Computed properties of IrMn3Ag2 (Pm)

This crystal was derived from RhCo3Ag2 (Amm2; itself made from Co by substitution) by replacing Co by Mn, then replacing Rh by Ir.

Method
PBEsol: plane-wave DFT, gave the structure
HSE06: hybrid DFT, relaxed for itself
r2SCAN: meta-GGA DFT, relaxed for itself
HISS: hybrid DFT, at the PBEsol geometry

Computing times, on virtual CPUs of a shared AMD EPYC server
Method | k-points | One run
PBEsol | 8×9×9 | 2.9 min on 2 CPUs
r2SCAN | 8×9×9 | 2.6 min on 2 CPUs
HISS | 7×7×7 | 4.9 min on 8 CPUs
HSE06 | 7×7×7 | 3.7 min on 16 CPUs
PBEsol+DMFT (w2dynamics) | 8×8×8 | not given
One run is the wall time to compute the 6-atom cell from scratch, at fixed geometry with those k-points, plus any analysis of its bands, orbitals and charges, which differs between methods. DMFT's k-points and times are for primitive cells, which can have fewer atoms, and one run covers its bands and all the iterations of its loop.

The formation energy's elemental references include antiferromagnetic fcc Mn. HSE06 tends to make a metal's bands too wide and its moments too large, so a GGA is often nearer to measurement. HISS tends to make a metal's bands too wide and its moments too large, so a GGA is often nearer to measurement. HISS is a doubly range-separated hybrid on PBE, with exact exchange only at middle range. The density of states is a broadened average over interpolated bands, and can be 20% or more from the value at the Fermi level itself. Bulk IrMn3Ag2 was computed with one antiparallel order, which can lower its symmetry. At its relaxed geometry under PBEsol, the parallel order ends about 205 meV per magnetic atom higher, and no other order was tried.

Structure
The crystal is monoclinic (Pm). Its primitive cell in POSCAR format:
IrMn3Ag2
1.0
4.5208 0 0
0 4.0834 2.4475
0 -4.0059 2.3154
Mn Ir Ag
3 1 2
Direct
0 0.0033 0.361
0 0.3306 0.0219
0.5 0.9854 0.9619
0 0.6964 0.7118
0.5 0.3233 0.6358
0.5 0.6611 0.3075

Properties
Property | Method and value
Formation energy (eV/atom) | PBEsol gives 0.253, r2SCAN gives −0.055
Spin moment per atom (μB) | PBEsol gives 0.56, HSE06 gives 0.72, r2SCAN gives 0.66, HISS gives 0.69
Volume per atom (Å³) | PBEsol gives 14.51, r2SCAN gives 15.58
Density of states at E_F (states/eV per atom) | PBEsol gives 0.72, HSE06 gives 0.39, r2SCAN gives 0.51, HISS gives 0.34

It has no band gap in PBEsol. It has none in HISS or HSE06 either. Dynamical mean-field theory (PBEsol+DMFT in w2dynamics; U = 6 eV and J = 0.76 eV on Mn d) describes the paramagnet at 600 K. Such results depend on U and J. The paramagnet is a bad metal, in which d electrons of Mn scatter too strongly to form quasiparticles, so it has no mass enhancement. It has unscreened d moments of up to 3.7 μB.

Stability
The machine-learned potential PET-OMat-S relaxes the crystal into a higher symmetry, or very nearly so. In PBEsol it is unstable against its elements.